Computed properties of LiMnBiO (Pmma)

This crystal was built from LiMnAsO (Pmma) by replacing As by Bi.

We optimised the atoms and lattice with plane-wave r2SCAN in VASP, keeping the symmetry. For comparison we relaxed it with PBEsol (VASP), the machine-learned potential MACE-MPA-0 and WC (Quantum ESPRESSO).

Computing times, on virtual CPUs of a shared Intel Xeon server
Method | k-points | One run
r2SCAN (VASP) | 6×5×5 | not given
PBEsol (VASP) | 6×5×5 | not given
WC (Quantum ESPRESSO) | 6×5×5 | 6.2 min on 16 CPUs
r2SCAN+rVV10 (VASP) | 6×5×5 | not given
HSE06 (VASP) | 3×3×3 | not given
MACE-MPA-0 | n/a | under 1 s on 1 CPU
PBEsol+DMFT (w2dynamics) | 10×6×6 | not given
One run is the wall time to compute the 16-atom cell from scratch, at fixed geometry with those k-points, plus any analysis of its bands, orbitals and charges, which differs between methods. DMFT's k-points and times are for primitive cells, which can have fewer atoms, and one run covers its bands and all the iterations of its loop.

A machine-learned potential finds that this structure, once disturbed, distorts and gains at least 31 meV per atom. The formation energy's elemental references include antiferromagnetic fcc Mn. Optical values are for the mean permittivity over polarisations, from direct transitions, broadened by 0.1 eV or more, and lack excitons, local fields and phonons. They have a k-mesh of their own (8×8×8), which can leave them a few per cent off. Free electrons have Gaussian fillings of 0.2 eV here, and an assumed damping of 0.1 eV. In tests on known metals, the reflectance of orange or red light was typically 5 points off, but up to 30 in coloured ones such as copper and gold. Where d or f shells are partly filled, semilocal DFT can put their empty levels several eV too low, or make an insulator a metal, and the spectrum is then far off. In tests on known crystals, the index and extinction at 193 nm were typically 0.1 off, and at times 0.6. Bulk LiMnBiO was computed with one antiparallel order, which can lower its symmetry. At its relaxed geometry under PBEsol, the parallel order ends about 50 meV per magnetic atom higher, and no other order was tried.

{"space_group": "Pmma (No. 51)", "abc_angstrom": [6.152, 3.324, 6.888], "angles": [90, 90, 90], "sites": [["Li", "2e", 0.25, 0, 0.2873], ["O", "2f", 0.25, 0.5, 0.1582], ["Mn", "2b", 0, 0.5, 0], ["Bi", "2e", 0.25, 0, 0.7262]]}

Property | r2SCAN | PBEsol | MACE-MPA-0 | WC
Formation energy (eV/atom) | −1.175 | −0.969 | n/a | −0.965
Volume per atom (Å³) | 17.61 | 16.82 | 18.64 | 16.91
Reflectance at 589 nm (%) | 49.0 | 48.3 | n/a | n/a
Refractive index at 589 nm | 2.21 | 2.99 | n/a | n/a
Extinction coefficient at 193 nm | 1.32 | 1.51 | n/a | n/a

It has no band gap in r2SCAN. OFR2 in the program VASP has no result, as it failed a test of convergence. Dynamical mean-field theory (PBEsol+DMFT in w2dynamics; U = 6.8 eV and J = 0.76 eV on Mn d; a static U of 8 eV on O p) describes the paramagnet at 600 K. Such results depend on U and J, and some true Mott insulators stay metals. The paramagnet is a bad metal, in which d electrons of Mn scatter too strongly to form quasiparticles, so it has no mass enhancement. It has unscreened d moments of up to 4.1 μB.

At 0 K, MACE-MPA-0 finds it unstable against strain.